Relaxed structures: CaHgAs

In CaHgAs, a fraction x of the Ca atoms was replaced by Mg. Every composition used one cell of 12 atoms with 4 of these sites, and the atoms and the lattice relaxed.

CaHgAs (C2/m), relaxed in PBEsol:
{"group": "C2/m", "cell": {"a": 10.226, "b": 4.32, "c": 6.877, "beta": 100.58}, "sites": [["As", "4i", 0.1783, 0, 0.7173], ["Ca", "4i", 0.1161, 0, 0.2848], ["Hg", "4i", 0.1141, 0.5, 0.9195]]}

Ca3MgHg4As4 (P1), relaxed in r2SCAN:
12
Lattice="5.0314 -2.2322 -0.0066 3.7656 2.0411 7.005 -1.1439 -4.3695 7.0949" pbc="T T T"
As 3.038 -2.174 2.036
Mg 0.806 0.064 2.414
Ca 3.044 -2.28 5.007
As 6.038 -2.332 5.047
Hg 5.066 -4.499 6.437
Hg 5.063 -0.125 6.416
Hg 2.572 -4.434 7.562
Hg 2.655 -0.068 7.708
As 1.534 -2.351 8.985
Ca 4.616 -2.313 9.04
Ca 6.797 -4.483 11.919
As 4.692 -2.369 11.989

Ca3MgHg4As4 (P1), relaxed in HSE06:
12
Lattice="5.0418 -2.2303 -0.0122 3.7699 2.049 7.0156 -1.1538 -4.3654 7.1042" pbc="T T T"
As 3.055 -2.186 2.007
Mg 5.848 -2.148 2.393
Ca 3.041 -2.268 4.987
As 6.03 -2.321 5.046
Hg 5.079 -4.484 6.46
Hg 5.086 -0.123 6.459
Hg 2.565 -4.423 7.56
Hg 2.634 -0.08 7.683
As 1.545 -2.343 8.994
Ca 4.622 -2.307 9.079
Ca 6.799 -4.474 11.93
As 4.685 -2.355 12.037

CaMgHg2As2 (P1), relaxed in PBEsol:
12
Lattice="4.9046 -2.1322 -0.0051 3.7549 2.1334 6.823 -1.1518 -4.2679 6.8289" pbc="T T T"
As 2.698 -2.129 1.933
Mg 0.752 0.004 2.091
Ca 2.989 -2.137 4.843
As 5.875 -2.136 4.752
Hg 5.023 -4.27 6.225
Hg 5.024 -0.004 6.225
Hg 2.582 -4.264 7.444
Hg 2.583 0.003 7.444
As 1.548 -2.13 8.762
Mg 4.505 -2.129 8.915
As 4.724 -2.137 11.58
Ca 6.743 -4.27 11.666

CaMgHg2As2 (P1), relaxed in r2SCAN:
12
Lattice="4.8691 -2.1411 -0.0198 3.7069 2.1409 7.1303 -1.1623 -4.283 7.1504" pbc="T T T"
As 2.679 -2.14 1.989
Mg 0.812 0.001 2.349
Ca 2.918 -2.143 4.948
As 5.799 -2.142 4.979
Hg 4.935 -4.284 6.472
Hg 4.935 -0.002 6.472
Hg 2.554 -4.282 7.765
Hg 2.554 0.001 7.765
As 1.517 -2.141 9.14
Mg 4.519 -2.141 9.48
Ca 6.625 -4.284 12.078
As 4.636 -2.143 12.129

CaMgHg2As2 (P1), relaxed in HSE06:
12
Lattice="4.8901 -2.1398 -0.0185 3.7247 2.1396 7.1244 -1.1656 -4.2805 7.1434" pbc="T T T"
As 2.7 -2.139 1.974
Mg 0.824 0.001 2.348
Ca 2.926 -2.141 4.932
As 5.81 -2.141 4.99
Hg 4.972 -4.281 6.496
Hg 4.972 -0.001 6.496
Hg 2.556 -4.28 7.739
Hg 2.557 0 7.738
As 1.534 -2.14 9.118
Mg 4.549 -2.139 9.473
Ca 6.651 -4.281 12.057
As 4.645 -2.141 12.133

MgHgAs (P-1), relaxed in PBEsol:
{"group": "P-1", "cell": {"a": 4.387, "b": 4.399, "c": 8.403, "alpha": 88.72, "beta": 88.56, "gamma": 64.54}, "sites": [["As", "2i", 0.1181, 0.6213, 0.6863], ["Hg", "2i", 0.3725, 0.8717, 0.8935], ["Mg", "2i", 0.2298, 0.729, 0.3731]]}

MgHgAs (P-1), relaxed in r2SCAN:
{"group": "P-1", "cell": {"a": 4.41, "b": 4.412, "c": 9.153, "alpha": 87.02, "beta": 87.04, "gamma": 62.99}, "sites": [["As", "2i", 0.1434, 0.6437, 0.3247], ["Hg", "2i", 0.3799, 0.8799, 0.1112], ["Mg", "2i", 0.2049, 0.7048, 0.617]]}
